Computed properties of Hf2Sn2SeS7 (P1)

This crystal was modelled from HfSnS4 (Pc; itself made from HfO2 by substitution) by replacing 12.5% of the S by Se in an ordered pattern.

We optimised the atoms and lattice with plane-wave PBEsol in VASP. We then ran the hybrid HSE06 (VASP) on the result. For comparison we relaxed it with the machine-learned potential MACE-MPA-0.

Computing times, on virtual CPUs of a shared server
Method | k-points | One run
PBEsol (VASP) | 4×4×4 | 4 min on 1 CPU
HSE06 (VASP) | 3×2×2 | 8.4 min on 2 CPUs
MACE-MPA-0 | n/a | under 1 s on 1 CPU
One run is the wall time to compute the 12-atom cell from scratch, at fixed geometry with those k-points, plus any analysis of its bands, orbitals and charges, which differs between methods.

The HSE06 k-mesh misses a band edge, which was reached by a step of 0.08 eV along the PBEsol bands. The formation energy's elemental references include the S8 molecule.

Property | Method and value
Band gap (eV) | PBEsol gives 0.25, HSE06 gives 0.67
Formation energy (eV/atom) | PBEsol gives −0.872, MACE-MPA-0 gives −0.801
Volume per atom (Å³) | PBEsol gives 20.21, MACE-MPA-0 gives 21.06
Bulk modulus (GPa) | MACE-MPA-0 gives 68

At 0 K, MACE-MPA-0 finds no imaginary vibration at the zone centre. Its PBEsol energy of mixing from HfSnS4 and HfSnSe4 in the Pc structure is +9 meV/atom.

The crystal is triclinic (P1). Its primitive cell in extended XYZ format, in Å:
12
Lattice="5.9321 0.0371 -0.1215 0.0374 6.3677 -0.0328 -0.1121 -0.0343 6.4246" pbc="T T T"
Se 0.617 2.4 2.431
S 0.57 3.933 5.65
S 2.305 6.002 3.608
S 2.287 0.386 0.411
S 3.207 3.372 6.323
S 3.229 2.988 3.114
S 5.265 5.421 1.915
S 5.191 0.941 5.156
Sn 4.463 1.391 1.135
Sn 4.501 4.952 4.342
Hf 1.773 4.593 1.584
Hf 1.685 1.826 4.857

Hf has 6 S at 2.51 to 2.67 and 1 Se at 2.62 to 2.71 Å.